Relaxed structures: CaLa2HfO6

In CaLa2HfO6, every La atom was replaced by Sc or Bi. Each began in the structure of CaLa2HfO6, and the atoms and the lattice relaxed within its symmetry.

CaLa2HfO6 (P-6m2), unstable to distortion according to a learned potential, relaxed in PBEsol (VASP):
{"group": "P-6m2", "cell": {"a": 3.824, "c": 12.438}, "sites": [["Ca", "1f", "2/3", "1/3", 0.5], ["Hf", "1c", "1/3", "2/3", 0], ["La", "2g", 0, 0, 0.2669], ["O", "1a", 0, 0, 0], ["O", "1b", 0, 0, 0.5], ["O", "2h", "1/3", "2/3", 0.1573], ["O", "2i", "2/3", "1/3", 0.3168]]}

CaLa2HfO6 (P-6m2), unstable to distortion according to a learned potential, relaxed in LDA (GPAW):
{"group": "P-6m2", "cell": {"a": 3.803, "c": 12.29}, "sites": [["Ca", "1f", "2/3", "1/3", 0.5], ["Hf", "1c", "1/3", "2/3", 0], ["La", "2g", 0, 0, 0.2676], ["O", "1a", 0, 0, 0], ["O", "1b", 0, 0, 0.5], ["O", "2h", "1/3", "2/3", 0.1588], ["O", "2i", "2/3", "1/3", 0.3177]]}

CaSc2HfO6 (P-6m2), unstable to distortion according to a learned potential, relaxed in PBEsol (VASP):
{"group": "P-6m2", "cell": {"a": 3.538, "c": 12.045}, "sites": [["Ca", "1f", "2/3", "1/3", 0.5], ["Hf", "1c", "1/3", "2/3", 0], ["O", "1a", 0, 0, 0], ["O", "1b", 0, 0, 0.5], ["O", "2h", "1/3", "2/3", 0.1644], ["O", "2i", "2/3", "1/3", 0.3092], ["Sc", "2g", 0, 0, 0.2681]]}

CaBi2HfO6 (P-6m2), unstable to distortion according to a learned potential, relaxed in PBEsol (VASP):
{"group": "P-6m2", "cell": {"a": 3.752, "c": 12.67}, "sites": [["Bi", "2g", 0, 0, 0.2654], ["Ca", "1f", "2/3", "1/3", 0.5], ["Hf", "1c", "1/3", "2/3", 0], ["O", "1a", 0, 0, 0], ["O", "1b", 0, 0, 0.5], ["O", "2h", "1/3", "2/3", 0.1554], ["O", "2i", "2/3", "1/3", 0.3191]]}

CaBi2HfO6 (P-6m2), unstable to distortion according to a learned potential, relaxed in LDA (GPAW):
{"group": "P-6m2", "cell": {"a": 3.723, "c": 12.488}, "sites": [["Bi", "2g", 0, 0, 0.2666], ["Ca", "1f", "2/3", "1/3", 0.5], ["Hf", "1c", "1/3", "2/3", 0], ["O", "1a", 0, 0, 0], ["O", "1b", 0, 0, 0.5], ["O", "2h", "1/3", "2/3", 0.1573], ["O", "2i", "2/3", "1/3", 0.3194]]}
